Relaxed structures: PdGe

Superlattices of PdGe and PtGe were built with (010) interfaces. Each has n planes of Pd and then n of Pt, and n was varied. Each stands free: its atoms and lattice relaxed, so the two kinds of layer share one in-plane lattice. The two pure crystals are given unstrained, in the same structure.

PdPtGe2 (Pmc21), 1 + 1 superlattice, relaxed in PBE (GPAW):
{"group": "Pmc2_1", "cell": {"a": 3.684, "b": 6.245, "c": 5.812}, "sites": [["Ge", "2a", 0, 0.3338, 0.1868], ["Ge", "2b", 0.5, 0.1656, 0.8133], ["Pd", "2b", 0.5, 0.4441, 0.4987], ["Pt", "2a", 0, 0.0609, 0.5013]]}
